Monoclinic AlInGa4P4As2 from first principles

AlInGa4P4As2 was built from InGa2P2As (Imm2; itself made from GaP by substitution) by replacing 50% of the In by Al in an ordered pattern.

PBEsol: plane-wave DFT (our DFT code), gave the structure
HSE06@PBE: hybrid DFT (GPAW), at the PBEsol geometry
PET-MAD-S 1.6: machine-learned potential, relaxed for itself

Computing times, on virtual CPUs of a shared Intel Xeon (Granite Rapids) server
Method | k-points | One run
PBEsol (our DFT code) | 5×4×5 | not given
r2SCAN (GPAW) | 5×4×5 | 7.2 min on 4 CPUs
HSE06@PBE (GPAW) | 3×2×3 | 95 s on 2 CPUs
PET-MAD-S 1.6 | n/a | under 1 s on 1 CPU
One run is the wall time to compute the 12-atom cell from scratch, at fixed geometry with those k-points, plus any analysis of its bands, orbitals and charges, which differs between methods.

The HSE06@PBE k-mesh misses a band edge, which was reached by a step of 0.36 eV along the PBEsol bands. The formation energy's elemental references include orthorhombic P.

The crystal is monoclinic (Cm). Its primitive cell in extended XYZ format, in Å:
12
Lattice="-3.9394 0 -5.5899 -3.9394 0 5.5898 1.9697 5.9308 2.7949" pbc="T T T"
P -3.931 1.98 4.179
P -3.949 2.097 -1.462
P -5.901 3.951 1.384
P -1.979 3.834 1.333
Ga -1.973 2.025 2.82
Ga -1.968 2.065 -2.763
Ga 0.002 3.866 0.032
Ga -3.943 3.906 0.025
As -6.003 0 1.494
As -1.874 0 1.473
Al -3.934 0 5.522
In -3.943 0 -0.061

At 0 K, PBEsol finds no imaginary vibration at the zone centre. Its PBEsol energy of mixing from InGa2P2As and AlGa2P2As in the Imm2 structure is +3 meV/atom.

Band gap (eV): PBEsol gives 1.19, HSE06@PBE gives 1.99
Formation energy (eV/atom): PBEsol gives −0.358, PET-MAD-S 1.6 gives −0.490
Volume per atom (Å³): PBEsol gives 21.77, PET-MAD-S 1.6 gives 21.93
Bulk modulus (GPa): PBEsol gives 76, PET-MAD-S 1.6 gives 71

In PBEsol the gap is direct in this ordered cell; the valence edge is mainly As p and P p; the conduction edge is mainly Ga s and P s.